Relaxed structures: Sr3CaF8

In Sr3CaF8, one Ca atom in 4 was replaced by Na, Ag or Bi. All runs used one cell of 48 atoms, in which the atoms and the lattice relaxed.

Sr3CaF8 (I4/mmm), relaxed in r2SCAN+D4:
{"group": "I4/mmm", "cell": {"a": 5.695, "c": 11.378}, "sites": [["Ca", "2b", 0, 0, 0.5], ["F", "16m", 0.2429, 0.2429, 0.3782], ["Sr", "2a", 0, 0, 0], ["Sr", "4d", 0, 0.5, 0.25]]}

Na substituting for Ca in Sr3CaF8 (I4/mmm), 1 in 4, spin-polarized, relaxed in r2SCAN:
{"group": "I4/mmm", "cell": {"a": 8.082, "c": 22.894}, "sites": [["Ca", "2a", 0, 0, 0], ["Ca", "4d", 0, 0.5, 0.25], ["F", "16n", 0, 0.2412, 0.0609], ["F", "16n", 0, 0.2525, 0.4364], ["F", "16n", 0, 0.2569, 0.3101], ["F", "16n", 0, 0.2571, 0.189], ["Na", "2b", 0, 0, 0.5], ["Sr", "4c", 0, 0.5, 0], ["Sr", "4e", 0, 0, 0.2496], ["Sr", "16m", 0.2496, 0.2496, 0.3747]]}

Na substituting for Ca in Sr3CaF8 (I4/mmm), 1 in 4, spin-polarized, relaxed in PBEsol:
{"group": "I4/mmm", "cell": {"a": 8.05, "c": 22.763}, "sites": [["Ca", "2a", 0, 0, 0], ["Ca", "4d", 0, 0.5, 0.25], ["F", "16n", 0, 0.241, 0.061], ["F", "16n", 0, 0.2542, 0.4361], ["F", "16n", 0, 0.2566, 0.31], ["F", "16n", 0, 0.2569, 0.189], ["Na", "2b", 0, 0, 0.5], ["Sr", "4c", 0, 0.5, 0], ["Sr", "4e", 0, 0, 0.2496], ["Sr", "16m", 0.2496, 0.2496, 0.3748]]}

Na substituting for Ca in Sr3CaF8 (I4/mmm), 1 in 4, spin-polarized, relaxed in r2SCAN+D4:
{"group": "I4/mmm", "cell": {"a": 8.066, "c": 22.84}, "sites": [["Ca", "2a", 0, 0, 0], ["Ca", "4d", 0, 0.5, 0.25], ["F", "16n", 0, 0.2412, 0.0609], ["F", "16n", 0, 0.2522, 0.4365], ["F", "16n", 0, 0.257, 0.3101], ["F", "16n", 0, 0.2572, 0.189], ["Na", "2b", 0, 0, 0.5], ["Sr", "4c", 0, 0.5, 0], ["Sr", "4e", 0, 0, 0.2496], ["Sr", "16m", 0.2496, 0.2496, 0.3747]]}

Na substituting for Ca in Sr3CaF8 (I4/mmm), 1 in 4, spin-polarized, relaxed in HSE06:
{"group": "I4/mmm", "cell": {"a": 8.12, "c": 22.982}, "sites": [["Ca", "2a", 0, 0, 0], ["Ca", "4d", 0, 0.5, 0.25], ["F", "16n", 0, 0.2428, 0.0611], ["F", "16n", 0, 0.2518, 0.4365], ["F", "16n", 0, 0.2563, 0.1891], ["F", "16n", 0, 0.2568, 0.3106], ["Na", "2b", 0, 0, 0.5], ["Sr", "4c", 0, 0.5, 0], ["Sr", "4e", 0, 0, 0.2501], ["Sr", "16m", 0.2494, 0.2494, 0.1253]]}

Ag substituting for Ca in Sr3CaF8 (I4/mmm), 1 in 4, spin-polarized, relaxed in r2SCAN:
{"group": "I4/mmm", "cell": {"a": 8.067, "c": 22.815}, "sites": [["Ag", "2b", 0, 0, 0.5], ["Ca", "2a", 0, 0, 0], ["Ca", "4d", 0, 0.5, 0.25], ["F", "16n", 0, 0.2432, 0.061], ["F", "16n", 0, 0.2435, 0.4387], ["F", "16n", 0, 0.257, 0.1891], ["F", "16n", 0, 0.2572, 0.3109], ["Sr", "4c", 0, 0.5, 0], ["Sr", "4e", 0, 0, 0.25], ["Sr", "16m", 0.2499, 0.2499, 0.375]]}

Ag substituting for Ca in Sr3CaF8 (I4/mmm), 1 in 4, spin-polarized, relaxed in PBEsol:
{"group": "I4/mmm", "cell": {"a": 8.03, "c": 22.686}, "sites": [["Ag", "2b", 0, 0, 0.5], ["Ca", "2a", 0, 0, 0], ["Ca", "4d", 0, 0.5, 0.25], ["F", "16n", 0, 0.2434, 0.0611], ["F", "16n", 0, 0.2442, 0.4388], ["F", "16n", 0, 0.2567, 0.1891], ["F", "16n", 0, 0.257, 0.311], ["Sr", "4c", 0, 0.5, 0], ["Sr", "4e", 0, 0, 0.2501], ["Sr", "16m", 0.25, 0.25, 0.375]]}

Ag substituting for Ca in Sr3CaF8 (I4/mmm), 1 in 4, spin-polarized, relaxed in r2SCAN+D4:
{"group": "I4/mmm", "cell": {"a": 8.049, "c": 22.767}, "sites": [["Ag", "2b", 0, 0, 0.5], ["Ca", "2a", 0, 0, 0], ["Ca", "4d", 0, 0.5, 0.25], ["F", "16n", 0, 0.2432, 0.061], ["F", "16n", 0, 0.2434, 0.4387], ["F", "16n", 0, 0.257, 0.1891], ["F", "16n", 0, 0.2572, 0.3109], ["Sr", "4c", 0, 0.5, 0], ["Sr", "4e", 0, 0, 0.25], ["Sr", "16m", 0.2499, 0.2499, 0.375]]}

Bi substituting for Ca in Sr3CaF8 (I4/mmm), 1 in 4, spin-polarized, relaxed in r2SCAN:
{"group": "I4/mmm", "cell": {"a": 8.09, "c": 23.118}, "sites": [["Bi", "2b", 0, 0, 0.5], ["Ca", "2a", 0, 0, 0], ["Ca", "4d", 0, 0.5, 0.25], ["F", "16n", 0, 0.2423, 0.061], ["F", "16n", 0, 0.2523, 0.4337], ["F", "16n", 0, 0.2553, 0.19], ["F", "16n", 0, 0.2583, 0.3101], ["Sr", "4c", 0, 0.5, 0], ["Sr", "4e", 0, 0, 0.2512], ["Sr", "16m", 0.2469, 0.2469, 0.1268]]}

Bi substituting for Ca in Sr3CaF8 (I4/mmm), 1 in 4, spin-polarized, relaxed in PBEsol:
{"group": "I4/mmm", "cell": {"a": 8.052, "c": 22.973}, "sites": [["Bi", "2b", 0, 0, 0.5], ["Ca", "2a", 0, 0, 0], ["Ca", "4d", 0, 0.5, 0.25], ["F", "16n", 0, 0.2426, 0.0611], ["F", "16n", 0, 0.2522, 0.4338], ["F", "16n", 0, 0.2552, 0.1899], ["F", "16n", 0, 0.2578, 0.3102], ["Sr", "4c", 0, 0.5, 0], ["Sr", "4e", 0, 0, 0.2512], ["Sr", "16m", 0.247, 0.247, 0.1267]]}

Bi substituting for Ca in Sr3CaF8 (I4/mmm), 1 in 4, spin-polarized, relaxed in r2SCAN+D4:
{"group": "I4/mmm", "cell": {"a": 8.072, "c": 23.067}, "sites": [["Bi", "2b", 0, 0, 0.5], ["Ca", "2a", 0, 0, 0], ["Ca", "4d", 0, 0.5, 0.25], ["F", "16n", 0, 0.2422, 0.061], ["F", "16n", 0, 0.2524, 0.4336], ["F", "16n", 0, 0.2553, 0.19], ["F", "16n", 0, 0.2583, 0.3101], ["Sr", "4c", 0, 0.5, 0], ["Sr", "4e", 0, 0, 0.2512], ["Sr", "16m", 0.2469, 0.2469, 0.1268]]}

Bi substituting for Ca in Sr3CaF8 (I4/mmm), 1 in 4, spin-polarized, relaxed in HSE06:
{"group": "I4/mmm", "cell": {"a": 8.123, "c": 23.193}, "sites": [["Bi", "2b", 0, 0, 0.5], ["Ca", "2a", 0, 0, 0], ["Ca", "4d", 0, 0.5, 0.25], ["F", "16n", 0, 0.2427, 0.0611], ["F", "16n", 0, 0.252, 0.4338], ["F", "16n", 0, 0.2551, 0.1897], ["F", "16n", 0, 0.2576, 0.31], ["Sr", "4c", 0, 0.5, 0], ["Sr", "4e", 0, 0, 0.251], ["Sr", "16m", 0.2471, 0.2471, 0.1268]]}
